Relaxed structures: TaNbS2Te2

Superlattices of TaNbS2Te2 and TaNbSe2Te2 were built with (0001) interfaces. Each has n planes of S and then n of Se, and n was varied. Each stands free: its atoms and lattice relaxed, so the two kinds of layer share one in-plane lattice. The two pure crystals are given unstrained, in the same structure.

TaNbSeSTe2 (P3m1), 1 + 1 superlattice, relaxed in rev-vdW-DF2 (VASP):
{"group": "P3m1", "cell": {"a": 3.529, "c": 13.276}, "sites": [["Nb", "1a", 0, 0, 0.2341], ["S", "1b", "1/3", "2/3", 0.1278], ["Se", "1a", 0, 0, 0.6229], ["Ta", "1b", "1/3", "2/3", 0.7445], ["Te", "1a", 0, 0, 0.8896], ["Te", "1b", "1/3", "2/3", 0.3811]]}

TaNbSeSTe2 (P3m1), 2 + 2 superlattice, relaxed in r2SCAN+D3(BJ) (VASP):
{"group": "P3m1", "cell": {"a": 3.533, "c": 26.649}, "sites": [["Nb", "1a", 0, 0, 0.1153], ["Nb", "1a", 0, 0, 0.6234], ["S", "1a", 0, 0, 0.817], ["S", "1b", "1/3", "2/3", 0.0629], ["Se", "1a", 0, 0, 0.3108], ["Se", "1b", "1/3", "2/3", 0.5638], ["Ta", "1b", "1/3", "2/3", 0.3704], ["Ta", "1b", "1/3", "2/3", 0.8697], ["Te", "1a", 0, 0, 0.4418], ["Te", "1a", 0, 0, 0.9419], ["Te", "1b", "1/3", "2/3", 0.1878], ["Te", "1b", "1/3", "2/3", 0.6952]]}

TaNbSeSTe2 (P3m1), 2 + 2 superlattice, relaxed in rev-vdW-DF2 (VASP):
{"group": "P3m1", "cell": {"a": 3.526, "c": 26.593}, "sites": [["Nb", "1a", 0, 0, 0.1155], ["Nb", "1a", 0, 0, 0.6234], ["S", "1a", 0, 0, 0.8162], ["S", "1b", "1/3", "2/3", 0.0624], ["Se", "1a", 0, 0, 0.3095], ["Se", "1b", "1/3", "2/3", 0.5628], ["Ta", "1b", "1/3", "2/3", 0.3702], ["Ta", "1b", "1/3", "2/3", 0.8696], ["Te", "1a", 0, 0, 0.4426], ["Te", "1a", 0, 0, 0.9428], ["Te", "1b", "1/3", "2/3", 0.1889], ["Te", "1b", "1/3", "2/3", 0.6962]]}

TaNbSe2Te2 (P3m1), relaxed in r2SCAN+D3(BJ) (VASP):
{"group": "P3m1", "cell": {"a": 3.566, "c": 13.477}, "sites": [["Nb", "1a", 0, 0, 0.2414], ["Se", "1a", 0, 0, 0.6258], ["Se", "1c", "2/3", "1/3", 0.1245], ["Ta", "1c", "2/3", "1/3", 0.7428], ["Te", "1a", 0, 0, 0.8831], ["Te", "1c", "2/3", "1/3", 0.3824]]}

TaNbSe2Te2 (P3m1), relaxed in rev-vdW-DF2 (VASP):
{"group": "P3m1", "cell": {"a": 3.558, "c": 13.45}, "sites": [["Nb", "1a", 0, 0, 0.2414], ["Se", "1a", 0, 0, 0.6237], ["Se", "1c", "2/3", "1/3", 0.1226], ["Ta", "1c", "2/3", "1/3", 0.7428], ["Te", "1a", 0, 0, 0.8852], ["Te", "1c", "2/3", "1/3", 0.3843]]}
